Computed properties of ScGeSe3 (Cmc21)

The starting structure is a calculated one from the Alexandria database (agm003726856).

Our DFT code relaxed the cell in r2SCAN+rVV10, with our DFT code's soft PAW datasets, plane waves to 500 eV, Gaussian smearing of 0.1 eV. A copy was also relaxed with rVV10 (our DFT code) and vdW-DF2 (VASP).

Computing times, on virtual CPUs of a shared AMD EPYC server
Method | k-points | One run
r2SCAN+rVV10 (our DFT code) | 8×5×8 | 2.4 min on 2 CPUs
r2SCAN+rVV10 (VASP) | 8×5×8 | not given
rVV10 (our DFT code) | 8×5×8 | 2.3 min on 1 CPU
vdW-DF2 (VASP) | 8×5×8 | not given
r2SCAN (VASP) | 8×5×8 | not given
HSE06 (our DFT code) | 8×5×8 | 2.5 min on 16 CPUs
HSEsol (our DFT code) | 8×5×8 | 2.1 min on 16 CPUs
One run is the wall time to compute the 10-atom cell from scratch, at fixed geometry with those k-points, plus any analysis of its bands, orbitals and charges, which differs between methods.

vdW-DF2 is the second nonlocal van der Waals functional, made for molecules. The density of states is a broadened average over interpolated bands, and can be 20% or more from the value at the Fermi level itself. The k-mesh alone can make changes of about 3% in the density of states, so its trend here is hardly resolved.

The crystal is orthorhombic (Cmc21). Its primitive cell in JSON:
{"lattice_angstrom": [[3.7778, 0.0, 0.0], [0.0, 0.0, 6.7004], [1.8889, -9.4577, 0.0]], "species": ["Sc", "Sc", "Ge", "Ge", "Se", "Se", "Se", "Se", "Se", "Se"], "fractional": [[0.1672, 0.5028, 0.6656], [0.8328, 0.0028, 0.3344], [0.3551, 0.4969, 0.2897], [0.6449, 0.9969, 0.7103], [0.0805, 0.8307, 0.8391], [0.9195, 0.3307, 0.1609], [0.2525, 0.181, 0.495], [0.7475, 0.681, 0.505], [0.4111, 0.8313, 0.1779], [0.5889, 0.3313, 0.8221]]}

Formation energy (eV/atom): r2SCAN+rVV10 gives −1.036, rVV10 gives −0.895, vdW-DF2 gives −0.940
Volume per atom (Å³): r2SCAN+rVV10 gives 23.94, rVV10 gives 24.85, vdW-DF2 gives 28.58
Density of states at E_F (states/eV per atom): r2SCAN+rVV10 gives 0.23, rVV10 gives 0.34, vdW-DF2 gives 0.43
Highest phonon at Γ (cm⁻¹): rVV10 gives 257

It has no band gap in r2SCAN+rVV10, and the states at the Fermi level are mainly Se p and Ge s. It has none in HSE06 or HSEsol either.

At 0 K, rVV10 finds almost no stiffness against one strain.